Relaxed structures: Ba3ZrTi2O9

One point defect at a time was put into Ba3ZrTi2O9: O vacancy (next to 1 Ti and 1 Zr); O vacancy (next to 1 Ti); Ba vacancy (site 2 of 2). The perfect cell has 30 atoms. Its lattice was held, and the atoms relaxed.

Ba3ZrTi2O9 (Cmm2), relaxed in PBEsol (VASP):
{"group": "Cmm2", "cell": {"a": 5.684, "b": 17.056, "c": 4.141}, "sites": [["Ba", "2b", 0, 0.5, 0.9968], ["Ba", "4e", 0, 0.1697, 0.9909], ["O", "2a", 0, 0, 0.0079], ["O", "4c", 0.25, 0.25, 0.5163], ["O", "4e", 0, 0.3312, 0.0309], ["O", "8f", 0.2404, 0.413, 0.5148], ["Ti", "4e", 0, 0.3314, 0.4713], ["Zr", "2a", 0, 0, 0.504]]}

A neutral O vacancy (next to 1 Ti and 1 Zr) in Ba3ZrTi2O9 (Cmm2), 30-atom cell, spin-polarized, relaxed in PBEsol (VASP):
29
Lattice="-0.0082 5.6839 4.1408 -0.0082 -5.6839 4.1408 8.5282 -2.842 0.0168" pbc="T T T"
O 7.165 -4.251 2.018
O 4.308 -4.126 2.021
O 1.473 -1.517 2.026
O 7.046 -1.377 2.025
O 1.355 1.443 2.016
Ti 5.845 -2.919 2.146
Zr 2.78 0.08 2.054
Ti 0.025 -2.879 2.154
Ti 8.477 0.049 2.159
O -0.003 -2.837 4.044
O 5.704 -2.798 4.002
O -0.006 2.835 4.034
O 2.942 -5.743 4.136
O 2.927 -0.063 4.097
Ba 2.833 2.844 4.129
O 5.724 2.868 4.082
Ba 5.78 -5.665 4.155
Ba 2.854 -2.844 4.152
Ba 8.485 -2.835 4.207
Ba 5.785 0.003 4.185
O 4.356 -4.266 6.187
O 7.129 -4.233 6.185
O 1.392 -1.477 6.173
O 4.345 -1.473 6.176
O 7.124 -1.413 6.19
Zr 2.88 -0.005 6.192
O 1.38 1.428 6.175
Ti 5.724 -2.826 6.337
Ba 8.481 -2.84 8.286

A neutral O vacancy (next to 1 Ti) in Ba3ZrTi2O9 (Cmm2), 30-atom cell, spin-polarized, relaxed in PBEsol (VASP):
29
Lattice="-0.0082 5.6839 4.1408 -0.0082 -5.6839 4.1408 8.5282 -2.842 0.0168" pbc="T T T"
O 7.115 -4.246 2.019
O 1.4 -1.464 2.021
O 4.378 -1.49 1.977
O 7.116 -1.437 2.02
O 1.4 1.466 2.045
Ti 8.505 -5.684 2.132
Zr 2.878 0 2.053
Ti 8.505 -0.001 2.146
Ti 5.735 -2.843 2.219
Ba 5.786 -5.716 4.142
O 8.515 -5.66 4.076
O 2.908 -5.63 4.124
Ba 2.755 -2.843 4.133
O 5.768 -2.841 4.128
O 2.897 -0.052 4.125
Ba 0.019 -0.001 4.138
Ba 5.78 0.03 4.142
O 8.504 -0.024 4.082
Ba 2.789 2.842 4.133
Ti 5.725 -2.843 6.039
O 4.37 1.49 6.114
O 7.107 -4.248 6.234
O 1.391 -1.465 6.202
O 7.107 -1.436 6.232
Zr 2.871 0 6.198
O 1.392 1.466 6.18
O 4.369 -4.195 6.282
O 4.369 -1.489 6.28
Ba 8.511 -2.841 8.295

A neutral Ba vacancy (site 2 of 2) in Ba3ZrTi2O9 (Cmm2), 30-atom cell, spin-polarized, relaxed in PBEsol (VASP):
{"group": "C2", "cell": {"a": 11.368, "b": 8.282, "c": 8.989, "beta": 108.43}, "sites": [["Ba", "2a", 0, 0.8355, 0], ["Ba", "4c", 0.1641, 0.3361, 0.6653], ["Ba", "4c", 0.1674, 0.8364, 0.6619], ["O", "2b", 0, 0.0771, 0.5], ["O", "2b", 0, 0.5754, 0.5], ["O", "4c", 0.0779, 0.0727, 0.82], ["O", "4c", 0.0787, 0.5838, 0.8209], ["O", "4c", 0.0849, 0.8164, 0.3396], ["O", "4c", 0.0863, 0.322, 0.3449], ["O", "4c", 0.1672, 0.0729, 0.1791], ["O", "4c", 0.1686, 0.5835, 0.1796], ["O", "4c", 0.2415, 0.8303, 0.9999], ["O", "4c", 0.2491, 0.0762, 0.4988], ["Ti", "4c", 0.0829, 0.103, 0.3304], ["Ti", "4c", 0.083, 0.5944, 0.3321], ["Zr", "4c", 0.2494, 0.5815, 0.0002]]}
